Relaxed structures: InAs

In InAs, one In atom in 16 was replaced by Na, P or Re. All runs used one cell of 32 atoms, in which the atoms and the lattice relaxed.

InAs (F-43m), relaxed in TM (VASP):
{"group": "F-43m", "cell": {"a": 6.081}, "sites": [["As", "4d", 0.25, 0.25, 0.75], ["In", "4a", 0, 0, 0]]}

InAs (F-43m), relaxed in HSE12 (our DFT code):
{"group": "F-43m", "cell": {"a": 6.093}, "sites": [["As", "4d", 0.25, 0.25, 0.75], ["In", "4a", 0, 0, 0]]}

Na substituting for In in InAs (F-43m), 1 in 16, spin-polarized, relaxed in r2SCAN (our DFT code):
{"group": "I-43m", "cell": {"a": 12.25}, "sites": [["As", "8c", 0.1301, 0.1301, 0.1301], ["As", "24g", 0.1237, 0.1237, 0.6264], ["In", "6b", 0, 0, 0.5], ["In", "24g", 0.0026, 0.2508, 0.2508], ["Na", "2a", 0, 0, 0]]}

Na substituting for In in InAs (F-43m), 1 in 16, spin-polarized, relaxed in PBEsol (our DFT code):
{"group": "I-43m", "cell": {"a": 12.202}, "sites": [["As", "8c", 0.1299, 0.1299, 0.1299], ["As", "24g", 0.1236, 0.1236, 0.6266], ["In", "6b", 0, 0, 0.5], ["In", "24g", 0.0028, 0.2509, 0.2509], ["Na", "2a", 0, 0, 0]]}

Na substituting for In in InAs (F-43m), 1 in 16, spin-polarized, relaxed in TM (VASP):
{"group": "I-43m", "cell": {"a": 12.191}, "sites": [["As", "8c", 0.1296, 0.1296, 0.1296], ["As", "24g", 0.1235, 0.1235, 0.6267], ["In", "6b", 0, 0, 0.5], ["In", "24g", 0.003, 0.2509, 0.2509], ["Na", "2a", 0, 0, 0]]}

P substituting for In in InAs (F-43m), 1 in 16, relaxed in r2SCAN (our DFT code):
{"group": "I-43m", "cell": {"a": 12.201}, "sites": [["As", "8c", 0.1202, 0.1202, 0.1202], ["As", "24g", 0.1245, 0.3743, 0.3743], ["In", "6b", 0, 0, 0.5], ["In", "24g", 0.0008, 0.2487, 0.7513], ["P", "2a", 0, 0, 0]]}

P substituting for In in InAs (F-43m), 1 in 16, relaxed in PBEsol (our DFT code):
{"group": "I-43m", "cell": {"a": 12.153}, "sites": [["As", "8c", 0.1192, 0.1192, 0.1192], ["As", "24g", 0.1243, 0.374, 0.374], ["In", "6b", 0, 0, 0.5], ["In", "24g", 0.0011, 0.2484, 0.7516], ["P", "2a", 0, 0, 0]]}

P substituting for In in InAs (F-43m), 1 in 16, relaxed in TM (VASP):
{"group": "I-43m", "cell": {"a": 12.138}, "sites": [["As", "8c", 0.1191, 0.1191, 0.1191], ["As", "24g", 0.1242, 0.374, 0.374], ["In", "6b", 0, 0, 0.5], ["In", "24g", 0.001, 0.2481, 0.7519], ["P", "2a", 0, 0, 0]]}

P substituting for In in InAs (F-43m), 1 in 16, relaxed in HSE12 (our DFT code):
{"group": "I-43m", "cell": {"a": 12.166}, "sites": [["As", "8c", 0.1203, 0.1203, 0.1203], ["As", "24g", 0.1246, 0.3743, 0.3743], ["In", "6b", 0, 0, 0.5], ["In", "24g", 0.0007, 0.2487, 0.7513], ["P", "2a", 0, 0, 0]]}

Re substituting for In in InAs (F-43m), 1 in 16, relaxed in r2SCAN (our DFT code):
{"group": "I-43m", "cell": {"a": 12.162}, "sites": [["As", "8c", 0.1142, 0.1142, 0.1142], ["As", "24g", 0.1242, 0.3736, 0.3736], ["In", "6b", 0, 0, 0.5], ["In", "24g", 0.0007, 0.2475, 0.7525], ["Re", "2a", 0, 0, 0]]}

Re substituting for In in InAs (F-43m), 1 in 16, relaxed in PBEsol (our DFT code):
{"group": "I-43m", "cell": {"a": 12.119}, "sites": [["As", "8c", 0.1135, 0.1135, 0.1135], ["As", "24g", 0.1243, 0.3737, 0.3737], ["In", "6b", 0, 0, 0.5], ["In", "24g", 0.0005, 0.2474, 0.7526], ["Re", "2a", 0, 0, 0]]}

Re substituting for In in InAs (F-43m), 1 in 16, relaxed in TM (VASP):
{"group": "I-43m", "cell": {"a": 12.103}, "sites": [["As", "8c", 0.1142, 0.1142, 0.1142], ["As", "24g", 0.1243, 0.3737, 0.3737], ["In", "6b", 0, 0, 0.5], ["In", "24g", 0.0004, 0.2476, 0.7524], ["Re", "2a", 0, 0, 0]]}
